Relaxed structures from a DFT study of interstitial W in Pb2ZrTiO6 (R3m)

They can include metastable forms and reference structures, such as a clean host or a free molecule. Learned potentials proposed many of the starting structures, and made any amorphous part.

A periodic cell (O78Pb26Ti13WZr13, charge +2, atomic moments summing to 3.6 μB), relaxed in r2SCAN:
131
Lattice="11.4679 -3.3105 4.7477 8.6009 1.6552 -9.4954 2.867 8.2762 9.4954" pbc="T T T"
O 9.985 2.407 -7.639
Ti 8.643 1.653 -6.267
O 8.631 3.32 -5.357
O 7.177 0.85 -5.332
O 10.046 0.833 -5.313
O 12.912 0.845 -5.345
O 15.77 0.788 -5.308
Pb 11.512 3.297 -4.783
Zr 8.602 4.968 -3.992
Zr 11.523 -0.011 -3.901
Zr 17.265 0.03 -3.877
O 13.021 -0.855 -2.871
O 18.758 -0.874 -2.89
O 15.726 -0.843 -2.868
O 5.713 1.733 -2.885
O 11.454 1.768 -2.902
O 17.216 1.773 -2.88
O 7.12 4.053 -2.903
O 10.074 4.084 -2.852
O 12.829 4.089 -2.891
Pb 11.807 6.736 -2.585
Pb 14.478 1.621 -2.467
Pb 8.785 1.708 -2.498
Ti 5.712 3.286 -1.639
Ti 14.386 -1.645 -1.495
Ti 11.598 3.267 -1.534
Ti 17.228 3.336 -1.517
Pb 9.181 5.279 -0.84
O 2.918 0.009 -0.6
O 8.652 -0.018 -0.578
O 14.376 0.014 -0.572
O 4.304 2.496 -0.612
O 10.101 2.451 -0.601
O 12.952 2.456 -0.582
O 15.802 2.489 -0.578
O 18.651 2.478 -0.603
O 11.517 4.952 -0.574
O 17.239 4.971 -0.569
O 12.933 7.482 -0.578
O 7.19 2.42 -0.536
O 10.028 7.473 -0.549
Pb 11.62 -0.018 -0.071
Pb 17.238 -0.02 -0.108
Pb 5.798 0.059 -0.052
Pb 14.419 5.001 -0.056
W 7.153 4.118 0.622
Zr 2.85 1.632 0.809
Zr 8.723 1.559 0.838
Zr 14.387 1.691 0.877
Zr 11.518 6.643 0.89
O 15.882 0.766 1.849
O 4.45 0.854 1.846
O 11.48 -1.564 1.891
O 7.182 0.683 1.871
O 12.885 0.737 1.863
O 10.189 0.758 1.887
O 2.93 3.395 1.866
O 8.581 3.369 1.876
O 14.329 3.431 1.874
O 20.011 3.351 1.923
O 7.241 5.742 1.857
O 10.049 5.72 1.916
O 15.738 5.73 1.862
O 18.735 5.73 1.857
O 13.043 5.771 1.856
O 11.471 8.388 1.876
Pb 8.723 -1.574 2.282
Pb 14.379 -1.611 2.256
Pb 17.344 3.449 2.252
Pb 11.507 3.45 2.255
Pb 8.687 8.293 2.274
Pb 14.392 8.278 2.295
Pb 5.308 3.1 2.416
Ti 5.803 -0.045 3.227
Ti 11.526 0.042 3.239
Ti 8.642 4.984 3.237
Ti 14.373 4.98 3.224
Ti 20.09 5.065 3.22
O 12.9 4.187 4.15
O 8.62 6.637 4.139
O 10.052 -0.787 4.166
O 12.924 -0.827 4.183
O 5.739 1.624 4.206
O 11.508 1.665 4.173
O 17.195 1.7 4.195
O 10.038 4.11 4.165
O 4.255 4.163 4.235
O 7.213 4.194 4.248
O 15.767 4.169 4.192
O 18.617 4.236 4.159
O 14.36 6.649 4.15
O 20.114 6.658 4.169
Pb 8.681 1.709 4.667
Pb 14.392 1.667 4.696
Pb 5.831 6.602 4.659
Pb 11.533 6.637 4.686
Pb 17.282 6.7 4.692
Zr 5.823 3.303 5.609
Zr 11.511 3.324 5.59
Zr 17.16 3.439 5.605
Zr 8.651 8.267 5.606
O 7.282 2.434 6.642
O 9.975 2.448 6.597
O 12.995 2.403 6.603
O 15.673 2.496 6.624
O 5.674 5.039 6.643
O 11.498 5.059 6.617
O 7.108 7.346 6.58
O 4.386 7.352 6.603
O 10.144 7.368 6.613
O 12.861 7.394 6.612
O 17.231 5.111 6.654
Pb 11.501 0.046 6.987
Pb 8.709 4.976 7.022
Pb 14.351 5.045 7.049
Ti 14.32 1.732 7.984
Ti 5.809 6.641 7.986
Ti 11.502 6.63 7.971
O 12.885 0.864 8.887
O 14.311 3.334 8.927
O 7.194 5.778 8.911
O 10.073 5.786 8.917
O 12.918 5.773 8.915
O 15.777 5.834 8.93
O 18.658 5.792 8.929
Pb 11.522 3.377 9.415
Zr 8.637 5.001 10.345
Zr 14.371 4.992 10.368
O 12.819 4.087 11.35
O 8.561 6.729 11.373
Pb 14.362 4.958 14.18

A periodic cell (O78Pb26Ti13WZr13, atomic moments summing to 1.8 μB), relaxed in r2SCAN:
131
Lattice="11.4679 -3.3105 4.7477 8.6009 1.6552 -9.4954 2.867 8.2762 9.4954" pbc="T T T"
O 9.953 2.439 -7.595
Ti 8.592 1.625 -6.263
O 10 0.832 -5.294
O 15.743 0.815 -5.346
O 7.127 0.919 -5.32
O 12.867 0.912 -5.313
O 8.582 3.335 -5.318
Pb 11.518 3.208 -4.807
Zr 11.461 -0.034 -3.881
Zr 17.177 0.001 -3.894
Zr 8.679 4.946 -3.887
O 13.012 -0.884 -2.909
O 15.707 -0.895 -2.871
O 18.748 -0.772 -2.876
O 11.476 1.727 -2.875
O 5.746 1.769 -2.908
O 17.137 1.776 -2.917
O 12.84 4.04 -2.876
O 7.087 4.109 -2.909
O 10.143 4.074 -2.882
Pb 8.542 1.667 -2.465
Pb 14.288 1.657 -2.51
Pb 11.468 6.687 -2.445
Ti 5.693 3.327 -1.57
Ti 17.152 3.315 -1.608
Ti 14.323 -1.659 -1.526
Ti 11.458 3.34 -1.511
O 2.873 0.015 -0.56
O 8.682 -0.016 -0.566
O 14.331 0.004 -0.613
O 4.302 2.434 -0.582
O 7.166 2.397 -0.615
O 18.566 2.443 -0.605
O 10.031 2.504 -0.577
O 12.862 2.465 -0.58
O 15.733 2.533 -0.598
O 11.467 4.992 -0.59
O 17.135 4.994 -0.644
O 12.899 7.47 -0.583
O 10.082 7.504 -0.548
Pb 17.346 -0.031 -0.124
Pb 5.718 0.143 -0.095
Pb 11.41 0.072 -0.09
Pb 8.579 5.033 -0.061
Pb 14.417 5.109 -0.117
Zr 14.28 1.639 0.758
Zr 8.567 1.694 0.839
Zr 2.85 1.625 0.896
Zr 11.464 6.633 0.867
Pb 17.694 3.649 1.564
O 12.819 0.751 1.829
O 8.521 3.442 1.846
O 15.737 5.714 1.822
O 13.046 5.837 1.842
O 11.383 -1.522 1.854
O 4.403 0.828 1.858
O 7.072 0.798 1.857
O 15.807 0.763 1.908
O 10.132 0.861 1.852
O 14.285 3.391 1.926
O 20.136 3.395 1.941
O 9.996 5.699 1.871
O 7.323 5.874 1.882
O 11.46 8.401 1.886
O 2.875 3.377 1.982
O 18.767 5.915 1.951
Pb 8.432 8.236 2.248
Pb 8.558 -1.717 2.269
Pb 14.31 -1.611 2.317
Pb 5.715 3.285 2.281
Pb 11.385 3.334 2.283
Pb 14.316 8.215 2.297
W 15.774 2.485 3.117
Ti 5.72 -0.002 3.225
Ti 11.376 -0.002 3.175
Ti 8.562 4.992 3.223
Ti 14.296 4.951 3.196
Ti 20.089 4.99 3.26
O 12.873 -0.82 4.15
O 5.735 1.684 4.146
O 11.46 1.685 4.136
O 9.978 4.103 4.145
O 7.114 4.196 4.147
O 14.373 6.681 4.126
O 9.992 -0.75 4.161
O 4.265 4.146 4.242
O 12.825 4.237 4.167
O 18.697 4.22 4.225
O 8.646 6.629 4.189
O 20.2 6.67 4.181
O 17.285 1.594 4.314
O 15.739 4.239 4.301
Pb 8.572 1.655 4.641
Pb 5.746 6.637 4.706
Pb 11.457 6.625 4.689
Pb 17.175 6.557 4.676
Pb 13.85 1.414 4.797
Zr 5.708 3.329 5.611
Zr 17.151 3.29 5.599
Zr 11.404 3.355 5.609
Zr 8.594 8.292 5.603
O 7.247 2.448 6.568
O 9.92 2.416 6.581
O 5.715 5.071 6.636
O 11.324 5.093 6.593
O 17.265 5.072 6.63
O 12.849 7.31 6.616
O 7.115 7.379 6.643
O 4.411 7.454 6.625
O 10.165 7.506 6.62
O 12.928 2.58 6.725
O 15.702 2.48 6.759
Pb 14.338 4.905 7.024
Pb 8.58 4.996 7.028
Pb 11.401 -0.043 7.075
Ti 14.381 1.648 8.002
Ti 11.456 6.645 7.97
Ti 5.725 6.657 7.989
O 12.838 0.91 8.934
O 12.84 5.695 8.897
O 7.115 5.764 8.942
O 15.739 5.796 8.889
O 18.602 5.762 8.932
O 9.981 5.857 8.889
O 14.294 3.308 8.991
Pb 11.737 3.328 9.294
Zr 8.628 5.061 10.339
Zr 14.358 5.005 10.359
O 12.861 4.073 11.348
O 8.549 6.756 11.373
Pb 14.277 4.969 14.205

A periodic cell (O78Pb26Ti13WZr13, charge -2), relaxed in r2SCAN:
131
Lattice="11.4679 -3.3105 4.7477 8.6009 1.6552 -9.4954 2.867 8.2762 9.4954" pbc="T T T"
O 9.944 2.484 -7.557
Ti 8.593 1.631 -6.225
O 15.772 0.847 -5.312
O 10.033 0.874 -5.26
O 12.893 0.895 -5.261
O 8.609 3.347 -5.29
O 7.171 0.928 -5.243
Pb 11.508 3.207 -4.776
Zr 11.455 -0.033 -3.855
Zr 17.167 -0.004 -3.856
Zr 8.678 4.964 -3.861
O 12.982 -0.919 -2.863
O 5.732 1.761 -2.875
O 17.182 1.776 -2.893
O 7.136 4.055 -2.88
O 10.152 4.076 -2.861
O 15.698 -0.867 -2.824
O 18.753 -0.763 -2.835
O 11.497 1.729 -2.839
O 12.858 4.048 -2.826
Pb 8.465 1.716 -2.459
Pb 14.272 1.677 -2.45
Pb 11.485 6.686 -2.405
Ti 17.151 3.324 -1.578
Ti 14.324 -1.641 -1.493
Ti 11.453 3.335 -1.477
Ti 5.652 3.377 -1.535
O 14.31 -0.002 -0.566
O 7.171 2.407 -0.582
O 18.553 2.435 -0.552
O 15.717 2.516 -0.608
O 11.476 4.994 -0.556
O 17.127 5 -0.62
O 2.867 0.006 -0.505
O 8.675 -0.027 -0.516
O 4.328 2.352 -0.533
O 10.038 2.501 -0.544
O 12.855 2.457 -0.543
O 12.951 7.431 -0.543
O 10.15 7.567 -0.523
Pb 17.315 -0.008 -0.077
Pb 11.423 0.1 -0.058
Pb 5.676 0.183 -0.087
Pb 8.487 5.023 -0.053
Pb 14.384 5.118 -0.068
Zr 14.3 1.665 0.838
Zr 2.837 1.648 0.926
Zr 8.558 1.691 0.858
Zr 11.447 6.633 0.904
Pb 17.669 3.649 1.631
O 12.787 0.739 1.835
O 15.714 5.785 1.846
O 11.354 -1.526 1.889
O 15.838 0.748 1.887
O 4.388 0.832 1.907
O 7.057 0.837 1.895
O 10.117 0.866 1.886
O 14.269 3.439 1.913
O 8.522 3.455 1.859
O 10.004 5.718 1.936
O 13.03 5.839 1.874
O 7.327 5.895 1.906
O 11.507 8.409 1.92
O 2.908 3.404 2.013
O 20.14 3.39 2.021
O 18.749 5.927 2.05
Pb 8.33 8.19 2.216
Pb 8.596 -1.704 2.311
Pb 14.345 -1.637 2.346
Pb 5.695 3.226 2.315
Pb 11.356 3.342 2.318
Pb 14.296 8.178 2.316
W 15.796 2.51 3.137
Ti 11.399 0.003 3.201
Ti 14.31 4.904 3.227
Ti 5.721 -0.02 3.258
Ti 8.551 4.988 3.256
Ti 20.096 5.007 3.295
O 12.893 -0.81 4.168
O 10.005 -0.729 4.203
O 5.724 1.687 4.178
O 11.47 1.696 4.154
O 9.953 4.088 4.185
O 7.094 4.199 4.162
O 12.765 4.301 4.216
O 8.611 6.617 4.233
O 14.344 6.699 4.166
O 20.248 6.693 4.227
O 17.391 1.604 4.345
O 4.247 4.14 4.306
O 15.781 4.333 4.343
O 18.767 4.252 4.333
Pb 13.973 1.47 4.745
Pb 8.587 1.632 4.664
Pb 17.125 6.515 4.687
Pb 5.736 6.633 4.725
Pb 11.499 6.569 4.692
Pb 22.862 6.613 4.741
Zr 5.713 3.333 5.638
Zr 11.435 3.327 5.639
Zr 17.099 3.267 5.607
Zr 8.607 8.291 5.612
O 7.256 2.435 6.578
O 9.937 2.419 6.624
O 11.313 5.085 6.609
O 12.832 7.309 6.634
O 5.744 5.079 6.66
O 17.305 5.074 6.654
O 4.386 7.449 6.688
O 7.086 7.435 6.665
O 10.13 7.489 6.69
O 12.954 2.607 6.776
O 15.728 2.518 6.874
Pb 11.386 -0.067 7.087
Pb 14.328 4.909 7.062
Pb 8.628 4.997 7.059
Ti 14.376 1.649 8.041
Ti 5.746 6.66 8.021
Ti 11.457 6.664 7.994
O 12.859 5.696 8.905
O 10.03 5.804 8.933
O 15.76 5.77 8.938
O 12.829 0.918 8.964
O 7.169 5.814 8.958
O 18.609 5.776 8.957
O 14.284 3.301 9.063
Pb 11.721 3.35 9.318
Zr 14.357 5.004 10.39
Zr 8.639 5.068 10.373
O 12.826 4.108 11.364
O 8.572 6.765 11.412

A periodic cell (O78Pb26Ti13WZr13, charge +6), relaxed in r2SCAN:
131
Lattice="11.4679 -3.3105 4.7477 8.6009 1.6552 -9.4954 2.867 8.2762 9.4954" pbc="T T T"
O 9.964 2.529 -7.659
Ti 8.597 1.662 -6.244
O 7.189 0.865 -5.266
O 10.081 0.937 -5.308
O 12.894 0.933 -5.279
O 8.548 3.34 -5.324
O 15.722 0.885 -5.224
Pb 11.42 3.274 -4.794
Zr 11.47 0.008 -3.883
Zr 17.26 -0.04 -3.882
Zr 8.538 4.949 -3.853
O 12.999 -0.889 -2.924
O 15.659 -0.813 -2.91
Pb 14.421 1.322 -2.935
O 6.961 4.135 -2.867
O 10.065 4.091 -2.86
O 18.727 -0.93 -2.846
O 5.8 1.716 -2.793
O 11.431 1.744 -2.795
O 17.142 1.729 -2.796
O 12.744 4.153 -2.817
Pb 8.702 1.482 -2.478
Pb 11.356 6.511 -2.45
Ti 14.346 -1.746 -1.544
Ti 5.914 3.278 -1.535
Ti 11.373 3.318 -1.524
Ti 17.25 3.31 -1.534
O 14.345 0.069 -0.77
O 4.099 2.832 -0.727
O 2.856 0.031 -0.572
O 8.684 0.015 -0.559
O 9.947 2.551 -0.552
O 18.719 2.577 -0.575
O 11.317 5.031 -0.579
O 12.959 7.371 -0.491
O 10.065 7.538 -0.47
O 7.105 2.484 -0.446
O 12.793 2.725 -0.397
O 15.863 2.696 -0.391
Pb 11.302 -0.225 -0.19
Pb 17.265 -0.248 -0.204
Pb 14.258 5.11 -0.216
Pb 5.745 -0.139 -0.048
Pb 8.712 4.89 -0.029
Pb 11.454 9.788 -0.046
Zr 14.314 1.722 0.317
Zr 2.87 1.734 0.845
Zr 8.596 1.628 0.896
Zr 17.125 6.537 0.908
Zr 11.497 6.565 0.939
O 12.982 0.513 1.71
O 15.676 0.486 1.7
O 4.39 0.859 1.818
O 12.983 5.449 1.848
O 15.646 5.457 1.833
O 7.096 0.727 1.898
O 10.217 0.823 1.857
O 8.649 3.383 1.946
O 20.083 3.394 1.949
O 7.273 5.743 1.943
O 9.949 5.77 1.922
O 18.69 5.763 1.92
O 11.583 8.354 1.921
Pb 14.321 -2.237 1.964
O 11.423 -1.589 1.965
O 2.909 3.476 1.951
Pb 8.447 -1.885 2.218
Pb 5.727 3.271 2.333
Pb 11.404 3.311 2.28
Pb 17.173 3.314 2.316
Pb 8.626 8.145 2.302
Pb 14.312 8.506 2.282
O 14.358 2.483 2.398
W 14.336 0.651 2.964
Ti 5.762 0.006 3.219
Ti 11.285 -0.012 3.192
Ti 8.576 4.945 3.281
Ti 20.1 4.926 3.276
Ti 14.329 5.065 3.324
O 13.1 -0.461 4.032
O 11.497 1.698 4.118
O 14.306 6.689 4.113
O 5.752 1.689 4.186
O 17.164 1.678 4.153
O 7.175 4.161 4.243
O 10.072 4.205 4.22
O 18.621 4.184 4.215
O 8.609 6.641 4.208
O 20.027 6.648 4.187
O 10.081 -0.776 4.29
O 4.359 4.214 4.265
O 12.979 4.158 4.323
O 15.745 4.174 4.281
Pb 5.699 6.41 4.639
Pb 8.541 1.629 4.7
Pb 17.279 6.506 4.662
Pb 11.46 6.556 4.742
Pb 14.356 2.1 5.199
Zr 11.404 3.313 5.594
Zr 17.304 3.285 5.605
Zr 5.706 3.242 5.685
Zr 8.648 8.231 5.651
O 9.95 2.396 6.599
O 12.834 7.411 6.631
O 7.298 2.492 6.669
O 5.789 5.049 6.681
O 11.442 5.051 6.707
O 17.328 5.069 6.663
O 4.391 7.406 6.674
O 7.077 7.432 6.66
O 10.151 7.397 6.684
O 12.952 2.518 6.78
O 15.724 2.581 6.772
Pb 8.521 4.859 7.01
Pb 11.483 -0.007 7.06
Pb 14.282 5.007 7.119
Ti 5.72 6.561 8.033
Ti 11.393 6.562 8.017
Ti 14.321 1.627 8.175
O 8.734 3.377 8.888
O 12.929 0.8 9.041
O 14.339 3.31 9.031
O 7.155 5.766 8.978
O 15.795 5.847 8.988
O 12.949 5.861 8.972
O 18.67 5.915 9.006
O 10.045 5.877 9.076
Pb 11.341 3.24 9.427
Zr 14.26 4.912 10.426
O 12.755 4.125 11.442
O 8.547 6.681 11.421

A periodic cell (O78Pb26Ti13WZr13, charge -1, atomic moments summing to 0.9 μB), relaxed in r2SCAN:
131
Lattice="11.4679 -3.3105 4.7477 8.6009 1.6552 -9.4954 2.867 8.2762 9.4954" pbc="T T T"
O 9.958 2.441 -7.57
Ti 8.585 1.629 -6.235
O 15.746 0.798 -5.324
O 7.133 0.945 -5.276
O 9.999 0.851 -5.261
O 12.869 0.91 -5.281
O 8.602 3.348 -5.295
Pb 20.005 -1.642 -4.759
Pb 11.506 3.224 -4.773
Zr 11.463 -0.024 -3.857
Zr 17.17 0.002 -3.862
Zr 8.674 4.952 -3.853
O 13 -0.888 -2.868
O 5.73 1.731 -2.883
O 17.121 1.772 -2.885
O 7.122 4.052 -2.876
O 10.162 4.099 -2.858
O 15.707 -0.913 -2.843
O 18.758 -0.741 -2.844
O 11.461 1.73 -2.835
O 12.866 4.017 -2.833
Pb 8.551 1.649 -2.449
Pb 14.298 1.681 -2.437
Pb 11.471 6.678 -2.419
Ti 5.714 3.292 -1.553
Ti 17.156 3.324 -1.578
Ti 14.322 -1.642 -1.491
Ti 11.466 3.33 -1.472
O 14.351 -0.004 -0.561
O 7.165 2.353 -0.598
O 18.542 2.44 -0.55
O 15.702 2.555 -0.588
O 11.487 4.989 -0.558
O 17.133 5.008 -0.642
O 12.901 7.463 -0.564
O 2.872 0.002 -0.53
O 8.685 -0.024 -0.543
O 4.306 2.412 -0.535
O 12.854 2.444 -0.527
O 10.024 2.515 -0.546
O 10.085 7.5 -0.53
Pb 17.35 -0.041 -0.092
Pb 5.706 0.127 -0.073
Pb 11.467 0.1 -0.056
Pb 14.392 5.122 -0.089
Pb 8.556 5.019 -0.044
Zr 2.856 1.627 0.915
Zr 8.568 1.677 0.86
Zr 14.331 1.67 0.859
Zr 11.445 6.647 0.892
Pb 17.645 3.657 1.63
O 12.816 0.729 1.841
O 11.366 -1.532 1.894
O 15.846 0.714 1.946
O 4.398 0.821 1.897
O 7.08 0.774 1.882
O 10.136 0.871 1.883
O 8.485 3.436 1.858
O 9.995 5.676 1.892
O 15.736 5.736 1.855
O 7.311 5.876 1.865
O 13.033 5.874 1.863
O 11.456 8.41 1.914
O 2.859 3.377 2.005
O 14.236 3.446 1.967
O 20.103 3.395 1.982
O 18.793 5.97 2.003
Pb 8.341 8.204 2.221
Pb 8.546 -1.692 2.296
Pb 14.334 -1.607 2.344
Pb 5.705 3.3 2.298
Pb 11.4 3.348 2.309
Pb 14.313 8.241 2.316
W 15.763 2.487 3.128
Ti 11.382 -0.003 3.196
Ti 8.551 4.987 3.233
Ti 14.286 4.978 3.209
Ti 5.719 -0.003 3.253
Ti 20.087 5.006 3.286
O 7.08 4.213 4.148
O 12.874 -0.819 4.178
O 9.994 -0.726 4.203
O 5.749 1.677 4.168
O 11.492 1.691 4.153
O 9.941 4.078 4.171
O 12.778 4.282 4.199
O 8.631 6.617 4.196
O 14.343 6.709 4.151
O 20.24 6.678 4.221
O 17.302 1.536 4.315
O 4.232 4.107 4.28
O 15.679 4.275 4.329
O 18.703 4.26 4.272
Pb 8.575 1.653 4.664
Pb 17.158 6.539 4.708
Pb 5.731 6.637 4.707
Pb 11.488 6.61 4.704
Pb 13.892 1.417 4.785
Zr 5.706 3.327 5.631
Zr 11.418 3.348 5.63
Zr 17.096 3.258 5.554
Zr 8.603 8.271 5.604
O 9.942 2.389 6.61
O 7.267 2.465 6.57
O 11.315 5.085 6.618
O 17.251 5.051 6.634
O 12.847 7.299 6.632
O 4.41 7.455 6.645
O 10.162 7.492 6.64
O 12.955 2.581 6.731
O 5.704 5.064 6.657
O 7.114 7.369 6.655
O 15.736 2.458 6.826
Pb 14.342 4.911 7.048
Pb 8.583 5.007 7.045
Pb 11.406 -0.053 7.093
Ti 14.374 1.649 8.022
Ti 11.464 6.643 7.997
Ti 5.725 6.655 8.005
O 12.838 5.686 8.919
O 15.741 5.798 8.925
O 9.989 5.85 8.915
O 12.817 0.928 8.962
O 14.301 3.307 9.015
O 18.587 5.74 8.95
O 7.123 5.771 8.959
Pb 11.713 3.326 9.335
Zr 14.352 5.007 10.384
Zr 8.632 5.051 10.361
O 12.867 4.054 11.368
O 8.54 6.751 11.39

A periodic cell (O78Pb26Ti13WZr13, charge +1, atomic moments summing to 2.7 μB), relaxed in r2SCAN:
131
Lattice="11.4679 -3.3105 4.7477 8.6009 1.6552 -9.4954 2.867 8.2762 9.4954" pbc="T T T"
O 9.979 2.418 -7.65
Ti 8.638 1.658 -6.273
O 8.635 3.326 -5.363
O 7.193 0.849 -5.331
O 15.784 0.811 -5.316
O 10.06 0.856 -5.328
O 12.913 0.851 -5.344
Pb 11.496 3.292 -4.788
Zr 8.598 4.966 -3.993
Zr 11.51 -0.021 -3.909
Zr 17.254 0.023 -3.882
O 13.008 -0.862 -2.873
O 18.764 -0.866 -2.903
O 15.712 -0.829 -2.877
O 5.721 1.738 -2.894
O 11.458 1.766 -2.909
O 17.234 1.777 -2.892
O 7.112 4.086 -2.892
O 10.073 4.084 -2.859
O 12.823 4.096 -2.898
Pb 11.801 6.736 -2.59
Pb 14.465 1.587 -2.462
Pb 8.778 1.662 -2.499
Ti 5.762 3.321 -1.568
Ti 14.39 -1.665 -1.513
Ti 11.592 3.271 -1.544
Ti 17.221 3.334 -1.523
Pb 9.169 5.289 -0.844
O 2.924 0.008 -0.601
O 8.695 -0.028 -0.567
O 14.387 0.003 -0.58
O 7.192 2.389 -0.557
O 4.306 2.493 -0.602
O 10.102 2.458 -0.604
O 12.952 2.46 -0.593
O 15.808 2.485 -0.581
O 18.668 2.498 -0.616
O 11.514 4.956 -0.586
O 17.236 4.971 -0.573
O 10.039 7.479 -0.564
O 12.94 7.484 -0.587
Pb 11.546 0.012 -0.06
Pb 17.204 -0.035 -0.058
Pb 5.779 0.07 -0.055
Pb 14.428 4.993 -0.055
W 7.153 4.12 0.644
Zr 2.839 1.64 0.796
Zr 8.669 1.632 0.828
Zr 14.381 1.686 0.874
Zr 11.529 6.648 0.874
O 4.44 0.855 1.842
O 15.742 5.743 1.848
O 13.046 5.767 1.849
O 11.474 -1.559 1.879
O 7.17 0.697 1.866
O 10.172 0.757 1.867
O 12.873 0.751 1.861
O 15.858 0.756 1.851
O 2.939 3.399 1.859
O 8.642 3.379 1.944
O 14.371 3.433 1.868
O 20.028 3.36 1.907
O 10.059 5.735 1.896
O 18.736 5.728 1.851
O 7.275 5.789 1.93
O 11.479 8.392 1.867
Pb 17.327 3.457 2.246
Pb 8.717 -1.519 2.264
Pb 14.425 -1.549 2.253
Pb 11.46 3.476 2.262
Pb 8.701 8.239 2.287
Pb 14.388 8.278 2.294
Pb 5.297 3.085 2.408
Ti 5.799 -0.05 3.234
Ti 11.51 0.055 3.222
Ti 8.609 4.97 3.211
Ti 14.381 4.974 3.224
Ti 20.099 5.077 3.209
O 14.365 6.659 4.137
O 10.051 -0.789 4.157
O 12.922 -0.812 4.172
O 5.74 1.628 4.201
O 11.489 1.667 4.173
O 17.155 1.72 4.184
O 4.269 4.165 4.224
O 10.088 4.156 4.171
O 12.934 4.165 4.154
O 15.795 4.215 4.188
O 18.639 4.217 4.151
O 8.686 6.643 4.158
O 20.115 6.661 4.163
O 7.239 4.189 4.272
Pb 8.683 1.714 4.665
Pb 14.394 1.678 4.691
Pb 5.816 6.621 4.662
Pb 11.47 6.613 4.674
Pb 17.262 6.633 4.698
Zr 5.817 3.299 5.609
Zr 11.511 3.332 5.584
Zr 17.207 3.367 5.589
Zr 8.65 8.271 5.609
O 7.278 2.429 6.641
O 12.994 2.398 6.604
O 9.971 2.465 6.591
O 15.672 2.506 6.616
O 5.675 5.036 6.64
O 11.498 5.066 6.611
O 17.233 5.11 6.62
O 4.388 7.345 6.593
O 7.108 7.346 6.576
O 10.148 7.384 6.63
O 12.849 7.415 6.609
Pb 11.476 0.045 6.985
Pb 8.719 4.979 7.012
Pb 14.402 5.015 7.035
Ti 14.315 1.725 7.98
Ti 5.813 6.647 7.978
Ti 11.522 6.635 7.971
O 12.896 0.856 8.888
O 14.324 3.325 8.925
O 7.205 5.789 8.904
O 10.087 5.781 8.916
O 12.941 5.771 8.902
O 15.798 5.793 8.915
O 18.666 5.78 8.915
Pb 11.519 3.373 9.413
Zr 8.644 5.009 10.336
Zr 14.373 5 10.359
O 12.825 4.09 11.34
O 8.564 6.736 11.366
Pb 14.352 4.971 14.173

A periodic cell (O78Pb26Ti13WZr13, charge +3, atomic moments summing to 0.9 μB), relaxed in r2SCAN:
131
Lattice="11.4679 -3.3105 4.7477 8.6009 1.6552 -9.4954 2.867 8.2762 9.4954" pbc="T T T"
O 10.01 2.366 -7.595
Ti 8.662 1.631 -6.262
O 10.001 0.82 -5.266
O 15.711 0.8 -5.268
O 7.12 0.949 -5.301
O 12.857 0.913 -5.307
O 8.6 3.341 -5.328
Pb 11.579 3.247 -4.823
Zr 11.528 -0.017 -3.858
Zr 17.24 -0.006 -3.894
Zr 8.689 4.916 -3.866
O 15.749 -0.959 -2.894
O 13.057 -0.829 -2.872
O 18.78 -0.794 -2.869
O 11.396 1.737 -2.858
O 5.6 1.826 -2.916
O 17.155 1.753 -2.878
O 12.841 4.042 -2.877
O 7.062 4.085 -2.909
O 10.145 4.075 -2.856
Pb 14.431 1.703 -2.601
Pb 8.82 1.55 -2.503
Pb 11.486 6.7 -2.446
Ti 17.18 3.293 -1.61
Ti 14.36 -1.685 -1.522
Ti 5.843 3.174 -1.541
Ti 11.455 3.364 -1.517
O 2.874 0.01 -0.553
O 14.43 -0.028 -0.59
O 7.154 2.428 -0.556
O 4.305 2.461 -0.584
O 10.022 2.519 -0.563
O 12.865 2.493 -0.582
O 15.741 2.544 -0.589
O 18.614 2.474 -0.604
O 11.422 4.99 -0.575
O 17.113 4.999 -0.613
O 10.097 7.486 -0.552
O 8.701 0.002 -0.544
O 12.915 7.465 -0.537
Pb 17.403 -0.06 -0.178
Pb 11.344 -0.058 -0.098
Pb 5.753 -0.003 -0.054
Pb 8.704 4.987 -0.064
Pb 14.511 5.006 -0.148
Zr 14.174 1.577 0.636
Zr 2.905 1.647 0.876
Zr 8.61 1.663 0.878
Zr 11.478 6.646 0.864
Pb 17.769 3.632 1.51
O 12.822 0.737 1.85
O 15.679 5.723 1.839
O 11.359 -1.541 1.874
O 4.376 0.742 1.868
O 7.077 0.787 1.894
O 10.15 0.849 1.872
O 14.363 3.302 1.926
O 8.595 3.415 1.879
O 7.255 5.735 1.948
O 12.975 5.704 1.878
O 9.941 5.756 1.85
O 11.403 8.374 1.924
O 15.766 0.98 2.002
O 2.869 3.346 2.033
O 20.133 3.379 1.95
O 18.733 5.847 1.984
Pb 8.65 -1.772 2.264
Pb 14.383 -1.705 2.318
Pb 5.796 3.324 2.311
Pb 11.422 3.261 2.287
Pb 8.676 8.3 2.293
Pb 14.459 8.442 2.264
W 15.774 2.516 3.089
Ti 5.789 0.023 3.248
Ti 11.42 -0.029 3.196
Ti 14.19 5.134 3.168
Ti 8.622 4.978 3.256
Ti 20.094 4.959 3.286
O 10.046 4.121 4.148
O 15.761 4.054 4.147
O 12.848 -0.853 4.197
O 9.984 -0.765 4.157
O 17.166 1.637 4.201
O 5.71 1.684 4.165
O 11.458 1.671 4.168
O 7.195 4.138 4.197
O 4.325 4.189 4.235
O 12.903 4.201 4.203
O 8.679 6.628 4.215
O 14.366 6.635 4.187
O 20.172 6.653 4.179
O 18.719 4.196 4.303
Pb 8.643 1.69 4.638
Pb 5.778 6.65 4.731
Pb 17.302 6.62 4.687
Pb 11.455 6.678 4.728
Pb 13.853 1.407 4.828
Zr 5.736 3.344 5.631
Zr 11.445 3.379 5.623
Zr 8.606 8.281 5.617
Zr 17.279 3.297 5.701
O 7.222 2.387 6.595
O 9.898 2.474 6.577
O 11.354 5.115 6.632
O 17.115 5.061 6.613
O 12.827 7.416 6.637
O 15.673 2.49 6.701
O 5.768 5.063 6.683
O 4.404 7.411 6.651
O 7.097 7.431 6.654
O 10.142 7.51 6.655
O 12.904 2.529 6.756
Pb 14.437 4.876 7.023
Pb 11.468 -0.022 7.086
Pb 8.642 4.98 7.052
Ti 14.407 1.635 8.001
Ti 5.755 6.619 8.019
Ti 11.477 6.621 8.003
O 18.614 5.717 8.904
O 12.875 5.758 8.93
O 15.766 5.804 8.92
O 10.002 5.87 8.946
O 12.879 0.908 8.977
O 14.296 3.325 8.972
O 7.161 5.815 8.976
Pb 11.795 3.289 9.275
Zr 8.628 5.031 10.382
Zr 14.383 4.977 10.375
O 12.847 4.084 11.356
O 8.546 6.735 11.41
Pb 14.36 4.975 14.195
